Crystal record: WTi2ReS8 (P3m1)

WTi2ReS8 was modelled from WMo2ReS8 (P3m1; itself made from MoS2 by substitution) by replacing Mo by Ti.

GPAW relaxed the cell in PBE+D3(BJ), with GPAW's PBE PAW data sets, plane waves to 550 eV, Gaussian smearing of 0.1 eV, D3(BJ) dispersion.

Computing times, on virtual CPUs of a shared server
Method | k-points | One run
PBE+D3(BJ) (GPAW) | 12×12×2 | 7 min on 8 CPUs
One run is the wall time to compute the 12-atom cell from scratch, at fixed geometry with those k-points, plus any analysis of its bands, orbitals and charges, which differs between methods.

A machine-learned potential finds that this structure, once disturbed, distorts and gains at least 13 meV per atom. The density of states is a broadened average over interpolated bands, and can be 20% or more from the value at the Fermi level itself. The orbitals' densities at the program's own Fermi level add up to more than the PBE+D3(BJ) density of states. Two such values in three are over 10% too low, and some by half. The formation energy's elemental references include the S8 molecule. The spins were started parallel, and another order may lie lower.

Method | Formation energy (eV/atom) | Spin moment per atom (μB) | Volume per atom (Å³) | Density of states within 0.4 eV of E_F (states/eV per atom)
PBE+D3(BJ) | −0.979 | 0.04 | 17.71 | 0.33

It has no band gap in PBE+D3(BJ), and the states at the Fermi level are mainly Re d and Ti d.

{"space_group": "P3m1 (No. 156)", "abc_angstrom": [3.235, 3.235, 23.455], "angles": [90, 90, 120], "sites": [["S", "1b", 0.3333, 0.6667, 0.307], ["S", "1a", 0, 0, 0.1916], ["S", "1b", 0.3333, 0.6667, 0.4367], ["S", "1a", 0, 0, 0.0643], ["S", "1b", 0.3333, 0.6667, 0.8106], ["S", "1a", 0, 0, 0.6884], ["S", "1b", 0.3333, 0.6667, 0.9426], ["S", "1a", 0, 0, 0.5585], ["Ti", "1a", 0, 0, 0.3729], ["Ti", "1b", 0.3333, 0.6667, 0.6231], ["W", "1a", 0, 0, 0.8767], ["Re", "1b", 0.3333, 0.6667, 0.1275]]}